Relaxed structures: IrPt2

The outermost plane of Pt on both faces of a (10-10) film of IrPt2 was replaced by Ni, Pd or Ag. The film has 15 atoms in its cell. They relaxed, at the in-plane lattice that an earlier step gave it.

A (10-10) film of IrPt2, about 12 Å thick ({211} on the underlying cubic axes), relaxed in PBEsol:
15
Lattice="2.7614 0 0 0 6.6798 0 0 0 24.165" pbc="T T F"
Pt 0 2.069 6.622
Ir 1.381 6.65 7.442
Pt 0 4.47 7.875
Pt 1.381 2.272 8.943
Ir 0 0.002 9.714
Pt 1.381 4.504 10.46
Pt 0 2.22 11.297
Ir 1.381 0 12.083
Pt 0 4.46 12.868
Pt 1.381 2.175 13.705
Ir 0 6.678 14.451
Pt 1.381 4.408 15.222
Pt 0 2.21 16.29
Ir 1.381 0.029 16.723
Pt 0 4.611 17.543

A (10-10) film of IrPt2, about 12 Å thick ({211} on the underlying cubic axes), relaxed in r2SCAN:
15
Lattice="2.7614 0 0 0 6.6798 0 0 0 24.165" pbc="T T F"
Pt 0 2.049 6.55
Ir 1.381 6.639 7.405
Pt 0 4.454 7.775
Pt 1.381 2.286 8.903
Ir 0 0.01 9.689
Pt 1.381 4.514 10.443
Pt 0 2.227 11.283
Ir 1.381 0 12.083
Pt 0 4.453 12.882
Pt 1.381 2.166 13.722
Ir 0 6.67 14.476
Pt 1.381 4.393 15.262
Pt 0 2.226 16.39
Ir 1.381 0.041 16.76
Pt 0 4.631 17.615

A (10-10) film of IrPt2, about 12 Å thick ({211} on the underlying cubic axes), with Ni for the outermost Pt, spin-polarized, relaxed in PBEsol:
15
Lattice="2.7614 0 0 0 6.6798 0 0 0 23.9227" pbc="T T F"
Ni 0 1.954 6.714
Ir 1.381 6.628 7.364
Pt 0 4.415 7.73
Pt 1.381 2.256 8.782
Ir 0 0.018 9.612
Pt 1.381 4.499 10.307
Pt 0 2.226 11.185
Ir 1.381 0 11.961
Pt 0 4.454 12.738
Pt 1.381 2.181 13.616
Ir 0 6.661 14.311
Pt 1.381 4.424 15.14
Pt 0 2.265 16.193
Ir 1.381 0.052 16.558
Ni 0 4.726 17.208

A (10-10) film of IrPt2, about 12 Å thick ({211} on the underlying cubic axes), with Ni for the outermost Pt, spin-polarized, relaxed in r2SCAN (doubtful):
15
Lattice="2.7614 0 0 0 6.6798 0 0 0 23.9227" pbc="T T F"
Ni 0 1.896 6.638
Ir 1.381 6.572 7.336
Pt 0 4.363 7.592
Pt 1.381 2.255 8.701
Ir 0 0.02 9.604
Pt 1.381 4.495 10.27
Pt 0 2.236 11.167
Ir 1.381 0 11.961
Pt 0 4.444 12.756
Pt 1.381 2.185 13.653
Ir 0 6.66 14.319
Pt 1.381 4.425 15.222
Pt 0 2.317 16.331
Ir 1.381 0.108 16.586
Ni 0 4.784 17.285

A (10-10) film of IrPt2, about 12 Å thick ({211} on the underlying cubic axes), with Pd for the outermost Pt, relaxed in PBEsol:
15
Lattice="2.7614 0 0 0 6.6798 0 0 0 23.9227" pbc="T T F"
Pd 0 2.048 6.465
Ir 1.381 6.623 7.348
Pt 0 4.458 7.802
Pt 1.381 2.258 8.788
Ir 0 0.017 9.6
Pt 1.381 4.499 10.34
Pt 0 2.22 11.173
Ir 1.381 0 11.961
Pt 0 4.46 12.75
Pt 1.381 2.181 13.583
Ir 0 6.663 14.323
Pt 1.381 4.421 15.135
Pt 0 2.222 16.121
Ir 1.381 0.057 16.574
Pd 0 4.632 17.458

A (10-10) film of IrPt2, about 12 Å thick ({211} on the underlying cubic axes), with Pd for the outermost Pt, relaxed in r2SCAN:
15
Lattice="2.7614 0 0 0 6.6798 0 0 0 23.9227" pbc="T T F"
Pd 0 2.026 6.388
Ir 1.381 6.607 7.318
Pt 0 4.439 7.707
Pt 1.381 2.269 8.748
Ir 0 0.027 9.575
Pt 1.381 4.509 10.319
Pt 0 2.229 11.162
Ir 1.381 0 11.961
Pt 0 4.451 12.761
Pt 1.381 2.171 13.604
Ir 0 6.653 14.348
Pt 1.381 4.411 15.175
Pt 0 2.241 16.216
Ir 1.381 0.073 16.605
Pd 0 4.654 17.535

A (10-10) film of IrPt2, about 12 Å thick ({211} on the underlying cubic axes), with Ag for the outermost Pt, relaxed in PBEsol:
15
Lattice="2.7614 0 0 0 6.6798 0 0 0 23.9227" pbc="T T F"
Ag 0 2.069 6.289
Ir 1.381 6.563 7.376
Pt 0 4.426 7.815
Pt 1.381 2.222 8.74
Ir 0 0.037 9.615
Pt 1.381 4.487 10.317
Pt 0 2.223 11.185
Ir 1.381 0 11.961
Pt 0 4.457 12.738
Pt 1.381 2.193 13.605
Ir 0 6.643 14.307
Pt 1.381 4.458 15.183
Pt 0 2.254 16.107
Ir 1.381 0.117 16.547
Ag 0 4.61 17.634

A (10-10) film of IrPt2, about 12 Å thick ({211} on the underlying cubic axes), with Ag for the outermost Pt, relaxed in r2SCAN:
15
Lattice="2.7614 0 0 0 6.6798 0 0 0 23.9227" pbc="T T F"
Ag 0 2.051 6.187
Ir 1.381 6.546 7.35
Pt 0 4.402 7.731
Pt 1.381 2.218 8.687
Ir 0 0.043 9.597
Pt 1.381 4.49 10.289
Pt 0 2.231 11.177
Ir 1.381 0 11.961
Pt 0 4.449 12.746
Pt 1.381 2.19 13.633
Ir 0 6.637 14.325
Pt 1.381 4.462 15.235
Pt 0 2.277 16.192
Ir 1.381 0.133 16.573
Ag 0 4.629 17.735
